Relaxed structures: Ag12Sn3Sb

A uniaxial stress strained Ag12Sn3Sb along [100]. Positive strain is tensile. Indices refer to the conventional cell of the ordered crystal (Pmm2). The atoms and the rest of the lattice relaxed, so that the only stress is the imposed one.

Ag12Sn3Sb (Pmm2), -1.5% uniaxial strain along [100], relaxed in r2SCAN (VASP):
{"group": "Pmm2", "cell": {"a": 4.728, "b": 6.11, "c": 10.48}, "sites": [["Ag", "1b", 0, 0.5, 0.1638], ["Ag", "1b", 0, 0.5, 0.6638], ["Ag", "1c", 0.5, 0, 0.3358], ["Ag", "1c", 0.5, 0, 0.8412], ["Ag", "2g", 0, 0.2516, 0.4155], ["Ag", "2g", 0, 0.2542, 0.9202], ["Ag", "2h", 0.5, 0.2494, 0.0826], ["Ag", "2h", 0.5, 0.2528, 0.5798], ["Sb", "1a", 0, 0, 0.6638], ["Sn", "1a", 0, 0, 0.1645], ["Sn", "1d", 0.5, 0.5, 0.3346], ["Sn", "1d", 0.5, 0.5, 0.8361]]}

Ag12Sn3Sb (Pmm2), -1.5% uniaxial strain along [100], relaxed in PBEsol (VASP):
{"group": "Pmm2", "cell": {"a": 4.681, "b": 6.009, "c": 10.353}, "sites": [["Ag", "1b", 0, 0.5, 0.1628], ["Ag", "1b", 0, 0.5, 0.6626], ["Ag", "1c", 0.5, 0, 0.337], ["Ag", "1c", 0.5, 0, 0.8404], ["Ag", "2g", 0, 0.2518, 0.4162], ["Ag", "2g", 0, 0.2532, 0.9197], ["Ag", "2h", 0.5, 0.249, 0.0825], ["Ag", "2h", 0.5, 0.2514, 0.5803], ["Sb", "1a", 0, 0, 0.6657], ["Sn", "1a", 0, 0, 0.166], ["Sn", "1d", 0.5, 0.5, 0.3335], ["Sn", "1d", 0.5, 0.5, 0.8345]]}

Ag12Sn3Sb (Pmm2), -3% uniaxial strain along [100], relaxed in r2SCAN (VASP):
{"group": "Pmm2", "cell": {"a": 4.656, "b": 6.158, "c": 10.532}, "sites": [["Ag", "1b", 0, 0.5, 0.1638], ["Ag", "1b", 0, 0.5, 0.6643], ["Ag", "1c", 0.5, 0, 0.3357], ["Ag", "1c", 0.5, 0, 0.8415], ["Ag", "2g", 0, 0.2513, 0.4154], ["Ag", "2g", 0, 0.2543, 0.9202], ["Ag", "2h", 0.5, 0.2494, 0.0827], ["Ag", "2h", 0.5, 0.2533, 0.5796], ["Sb", "1a", 0, 0, 0.6633], ["Sn", "1a", 0, 0, 0.1643], ["Sn", "1d", 0.5, 0.5, 0.335], ["Sn", "1d", 0.5, 0.5, 0.8364]]}

Ag12Sn3Sb (Pmm2), -3% uniaxial strain along [100], relaxed in PBEsol (VASP):
{"group": "Pmm2", "cell": {"a": 4.61, "b": 6.04, "c": 10.429}, "sites": [["Ag", "1b", 0, 0.5, 0.1627], ["Ag", "1b", 0, 0.5, 0.6627], ["Ag", "1c", 0.5, 0, 0.3372], ["Ag", "1c", 0.5, 0, 0.8409], ["Ag", "2g", 0, 0.2519, 0.4163], ["Ag", "2g", 0, 0.2534, 0.9199], ["Ag", "2h", 0.5, 0.2488, 0.0823], ["Ag", "2h", 0.5, 0.2517, 0.5799], ["Sb", "1a", 0, 0, 0.6657], ["Sn", "1a", 0, 0, 0.1663], ["Sn", "1d", 0.5, 0.5, 0.3334], ["Sn", "1d", 0.5, 0.5, 0.8341]]}

Ag12Sn3Sb (Pmm2), -4.5% uniaxial strain along [100], relaxed in r2SCAN (VASP):
{"group": "Pmm2", "cell": {"a": 4.584, "b": 6.207, "c": 10.587}, "sites": [["Ag", "1b", 0, 0.5, 0.1637], ["Ag", "1b", 0, 0.5, 0.6646], ["Ag", "1c", 0.5, 0, 0.3357], ["Ag", "1c", 0.5, 0, 0.8417], ["Ag", "2g", 0, 0.2511, 0.4153], ["Ag", "2g", 0, 0.2542, 0.9201], ["Ag", "2h", 0.5, 0.2493, 0.0827], ["Ag", "2h", 0.5, 0.2539, 0.5794], ["Sb", "1a", 0, 0, 0.6632], ["Sn", "1a", 0, 0, 0.1642], ["Sn", "1d", 0.5, 0.5, 0.3352], ["Sn", "1d", 0.5, 0.5, 0.8365]]}

Ag12Sn3Sb (Pmm2), -4.5% uniaxial strain along [100], relaxed in PBEsol (VASP):
{"group": "Pmm2", "cell": {"a": 4.538, "b": 6.052, "c": 10.548}, "sites": [["Ag", "1b", 0, 0.5, 0.1624], ["Ag", "1b", 0, 0.5, 0.6626], ["Ag", "1c", 0.5, 0, 0.3374], ["Ag", "1c", 0.5, 0, 0.8418], ["Ag", "2g", 0, 0.252, 0.4168], ["Ag", "2g", 0, 0.2537, 0.9205], ["Ag", "2h", 0.5, 0.2485, 0.0819], ["Ag", "2h", 0.5, 0.2518, 0.579], ["Sb", "1a", 0, 0, 0.6667], ["Sn", "1a", 0, 0, 0.1676], ["Sn", "1d", 0.5, 0.5, 0.3319], ["Sn", "1d", 0.5, 0.5, 0.8331]]}

Ag12Sn3Sb (Pmm2), -4.5% uniaxial strain along [100], other dimensions held, relaxed in r2SCAN (VASP):
{"group": "Pmm2", "cell": {"a": 4.584, "b": 6.069, "c": 10.427}, "sites": [["Ag", "1b", 0, 0.5, 0.1641], ["Ag", "1b", 0, 0.5, 0.6647], ["Ag", "1c", 0.5, 0, 0.3354], ["Ag", "1c", 0.5, 0, 0.8402], ["Ag", "2g", 0, 0.2513, 0.4155], ["Ag", "2g", 0, 0.2535, 0.9199], ["Ag", "2h", 0.5, 0.2493, 0.0828], ["Ag", "2h", 0.5, 0.253, 0.5799], ["Sb", "1a", 0, 0, 0.6635], ["Sn", "1a", 0, 0, 0.1646], ["Sn", "1d", 0.5, 0.5, 0.3348], ["Sn", "1d", 0.5, 0.5, 0.8363]]}

Ag12Sn3Sb (Pmm2), -4.5% uniaxial strain along [100], other dimensions held, relaxed in PBEsol (VASP):
{"group": "Pmm2", "cell": {"a": 4.538, "b": 5.973, "c": 10.296}, "sites": [["Ag", "1b", 0, 0.5, 0.1633], ["Ag", "1b", 0, 0.5, 0.6635], ["Ag", "1c", 0.5, 0, 0.3366], ["Ag", "1c", 0.5, 0, 0.8398], ["Ag", "2g", 0, 0.2517, 0.4162], ["Ag", "2g", 0, 0.2529, 0.9196], ["Ag", "2h", 0.5, 0.2489, 0.0825], ["Ag", "2h", 0.5, 0.2518, 0.5803], ["Sb", "1a", 0, 0, 0.6654], ["Sn", "1a", 0, 0, 0.1661], ["Sn", "1d", 0.5, 0.5, 0.3335], ["Sn", "1d", 0.5, 0.5, 0.8346]]}
